Sn3PtS8 (P2/m)

The starting structure is that of SnS2 (P-3m1), with 1/4 of the Sn replaced by Pt in one ordered arrangement.

Method
The geometry is from HSE06+D3 (VASP, 450 eV cutoff) under symmetry constraints. Values from r2SCAN+D3(BJ) (VASP) and the machine-learned potential SevenNet-l3i5+D3(BJ) follow a separate relaxation.

Computing times, on virtual CPUs of a shared Intel Xeon server
Method | k-points | One run
HSE06+D3 (VASP) | 2×4×1 | 6.5 min on 4 CPUs
r2SCAN+D3(BJ) (VASP) | 5×8×2 | 3.2 min on 2 CPUs
revTPSS (VASP) | 5×8×2 | 6.6 min on 1 CPU
MS-PBEl (VASP) | 5×8×2 | 5.4 min on 2 CPUs
SevenNet-l3i5+D3(BJ) | n/a | under 1 s on 1 CPU
One run is the wall time to compute the 12-atom cell from scratch, at fixed geometry with those k-points, plus any analysis of its bands, orbitals and charges, which differs between methods. Semilocal runs correct the energies, forces and stresses of HSE06+D3 (VASP) for a coarse k-mesh, and a single run's time leaves them out.

Spin-orbit coupling is left out of the properties listed below, though the crystal holds Pt. The formation energy's elemental references include the S8 molecule. HSE06+D3 (VASP): In tests on layered crystals, this functional mostly had a layer's own lattice within 1%, but put the layers 2 to 3% too far apart. The HSE06+D3 k-mesh is coarse, which can put its gap about 0.1 eV off.

Structure
The crystal is monoclinic (P2/m). Its primitive cell in fractional coordinates:
a, b, c = 5.931, 3.619, 12.473 Å; α, β, γ = 90°, 90.51°, 90°
S 0.7535 0 0.5837
S 0.2443 0.5 0.6696
S 0.7557 0.5 0.3304
S 0.2465 0 0.4163
S 0.786 0 0.0716
S 0.2346 0.5 0.1553
S 0.7654 0.5 0.8447
S 0.214 0 0.9284
Sn 0.9957 0 0.7524
Sn 0 0.5 0.5
Sn 0.0043 0 0.2476
Pt 0 0.5 0

Sn has 6 S at 2.54 to 2.56 Å; Pt has 6 S at 2.37 to 2.39 Å.

Stability
At 0 K, SevenNet-l3i5+D3(BJ) finds no imaginary vibration in a supercell of 48 atoms.

Properties
Property | HSE06+D3 | r2SCAN+D3(BJ) | SevenNet-l3i5+D3(BJ)
Band gap (eV) | 2.43 | 1.72 | n/a
Formation energy (eV/atom) | n/a | −0.574 | −0.510
Volume per atom (Å³) | 22.31 | 22.00 | 21.26
Bulk modulus (GPa) | n/a | n/a | 41
Harmonic-mean electron mass (m_e) | n/a | 1.898 | n/a

In HSE06+D3 the gap is indirect; the conduction edge is mainly Sn s and S p.